Relaxed structures: RhCo2Ni9

In RhCo2Ni9, every Ni atom was replaced by Fe or Ir. Each began in the structure of RhCo2Ni9, and the atoms and the lattice relaxed within its symmetry.

RhCo2Fe9 (P4/mmm), relaxed in r2SCAN (VASP):
{"group": "P4/mmm", "cell": {"a": 3.453, "c": 10.341}, "sites": [["Co", "2g", 0, 0, 0.3371], ["Fe", "1c", 0.5, 0.5, 0], ["Fe", "2e", 0, 0.5, 0.5], ["Fe", "2h", 0.5, 0.5, 0.3361], ["Fe", "4i", 0, 0.5, 0.1744], ["Rh", "1a", 0, 0, 0]]}

RhCo2Ir9 (P4/mmm), relaxed in r2SCAN (VASP):
{"group": "P4/mmm", "cell": {"a": 3.793, "c": 11.369}, "sites": [["Co", "2g", 0, 0, 0.3366], ["Ir", "1c", 0.5, 0.5, 0], ["Ir", "2e", 0, 0.5, 0.5], ["Ir", "2h", 0.5, 0.5, 0.3346], ["Ir", "4i", 0, 0.5, 0.1704], ["Rh", "1a", 0, 0, 0]]}

RhCo2Ir9 (P4/mmm), held on the lattice of RhCo2Ni9, relaxed in PBEsol (VASP):
{"group": "P4/mmm", "cell": {"a": 3.501, "c": 10.475}, "sites": [["Co", "2g", 0, 0, 0.3366], ["Ir", "1c", 0.5, 0.5, 0], ["Ir", "2e", 0, 0.5, 0.5], ["Ir", "2h", 0.5, 0.5, 0.3352], ["Ir", "4i", 0, 0.5, 0.1712], ["Rh", "1a", 0, 0, 0]]}

RhCo2Ir9 (P4/mmm), held on the lattice of RhCo2Ni9, relaxed in r2SCAN (VASP):
{"group": "P4/mmm", "cell": {"a": 3.559, "c": 10.361}, "sites": [["Co", "2g", 0, 0, 0.3366], ["Ir", "1c", 0.5, 0.5, 0], ["Ir", "2e", 0, 0.5, 0.5], ["Ir", "2h", 0.5, 0.5, 0.3353], ["Ir", "4i", 0, 0.5, 0.1714], ["Rh", "1a", 0, 0, 0]]}
